Crystal record: Zr8Ga4BC3 (R-3m)

Zr8Ga4BC3 was derived from Zr2GaC (R-3m) by replacing 25% of the C by B in an ordered pattern.

Method
Our DFT code relaxed the cell in r2SCAN, with our DFT code's soft PAW datasets, plane waves to 500 eV, Gaussian smearing of 0.1 eV. That geometry also served for the hybrid HSE06 (our DFT code). A copy was also relaxed with PBEsol (our DFT code).

Computing times, on virtual CPUs of a shared AMD EPYC server
Method | k-points | One run
r2SCAN (our DFT code) | 6×6×6 | 88 s on 1 CPU
r2SCAN (VASP) | 6×6×6 | not given
PBEsol (our DFT code) | 6×6×6 | 68 s on 1 CPU
r2SCAN+SOC (our DFT code) | 6×6×6 | 1.8 min on 4 CPUs
HISS (our DFT code) | 6×6×6 | 1.7 min on 12 CPUs
HSE06 (our DFT code) | 6×6×6 | 45 s on 12 CPUs
One run is the wall time to compute the 16-atom cell from scratch, at fixed geometry with those k-points, plus any analysis of its bands, orbitals and charges, which differs between methods.

The formation energy's elemental references include diamond-cubic C. HSE06 tends to make a metal's bands too wide and its moments too large, so a GGA is often nearer to measurement. The density of states is a broadened average over interpolated bands, and can be 20% or more from the value at the Fermi level itself.

Structure
data_Zr8Ga4BC3
_symmetry_space_group_name_H-M 'R-3m'
_symmetry_Int_Tables_number 166
_cell_length_a 6.707
_cell_length_b 6.707
_cell_length_c 21.099
_cell_angle_alpha 90
_cell_angle_beta 90
_cell_angle_gamma 120
loop_
_atom_site_label
_atom_site_fract_x
_atom_site_fract_y
_atom_site_fract_z
B1 0 0 0.5
C1 0 0.5 0.5
Ga1 0 0.5 0
Ga2 0 0 0
Zr1 0.1646 0.3291 0.1054
Zr2 0 0 0.2265

Properties
Property | Method and value
Formation energy (eV/atom) | r2SCAN gives −0.780, PBEsol gives −0.722
Volume per atom (Å³) | r2SCAN gives 17.12, PBEsol gives 16.70
Bulk modulus (GPa) | PBEsol gives 126
Density of states within 0.4 eV of E_F (states/eV per atom) | r2SCAN gives 0.40, HSE06 gives 0.34, PBEsol gives 0.45
Shear modulus (GPa) | PBEsol gives 66
Debye temperature from elasticity (K) | PBEsol gives 411

It has no band gap in r2SCAN, and the states at the Fermi level are mainly Zr d and Ga p. It has none in HISS or HSE06 either.

Stability
At 0 K, PBEsol finds no imaginary vibration at the zone centre.